Computed properties of In8AsP2Sb5 (Cm)

In8AsP2Sb5 was modelled from In8P3Sb5 (Cm; itself made from InSb by substitution) by rearranging the P and Sb atoms into a pattern of space group Cm, then replacing 33.3% of the P by As in an ordered pattern.

Method
The geometry is from r2SCAN (VASP, 450 eV cutoff) under symmetry constraints. Values from PBEsol (VASP) and the machine-learned potential PET-MAD-S 1.6+D3(BJ) follow a separate relaxation.

Computing times, on virtual CPUs of a shared Intel Xeon server
Method | k-points | One run
r2SCAN (VASP) | 6×6×2 | 3.9 min on 16 CPUs
PBEsol (VASP) | 6×6×2 | 2.9 min on 8 CPUs
HSE06 (VASP) | 3×3×1 | 5.7 min on 8 CPUs
HSEsol (VASP) | 3×3×1 | 6.9 min on 8 CPUs
PET-MAD-S 1.6+D3(BJ) | n/a | under 1 s on 1 CPU
One run is the wall time to compute the 16-atom cell from scratch, at fixed geometry with those k-points, plus any analysis of its bands, orbitals and charges, which differs between methods.

The formation energy's elemental references include orthorhombic P.

Structure
data_In8AsP2Sb5
_symmetry_space_group_name_H-M 'Cm'
_symmetry_Int_Tables_number 8
_cell_length_a 14.878
_cell_length_b 4.483
_cell_length_c 15.527
_cell_angle_alpha 90
_cell_angle_beta 100.11
_cell_angle_gamma 90
loop_
_atom_site_label
_atom_site_fract_x
_atom_site_fract_y
_atom_site_fract_z
As1 0.1847 0 0.5157
P1 0.6868 0 0.2725
Sb1 0.4399 0 0.9063
In1 0.0159 0 0.9986
In2 0.4959 0 0.7448
In3 0.0043 0 0.4911
In4 0.2396 0 0.3584
In5 0.5111 0 0.2441
In6 0.7428 0 0.1215
In7 0.2469 0 0.8847
In8 0.7414 0 0.607
P2 0.191 0 0.035
Sb2 0.6876 0 0.7774
Sb3 0.9333 0 0.6458
Sb4 0.4338 0 0.3956
Sb5 0.9379 0 0.1499

Properties
Property | r2SCAN | PBEsol | PET-MAD-S 1.6+D3(BJ)
Formation energy (eV/atom) | −0.255 | −0.086 | −0.228
Volume per atom (Å³) | 31.86 | 31.37 | 31.11
Bulk modulus (GPa) | n/a | n/a | 50

It has no band gap in r2SCAN.

Stability
At 0 K, PET-MAD-S 1.6+D3(BJ) finds no imaginary vibration in a supercell of 64 atoms.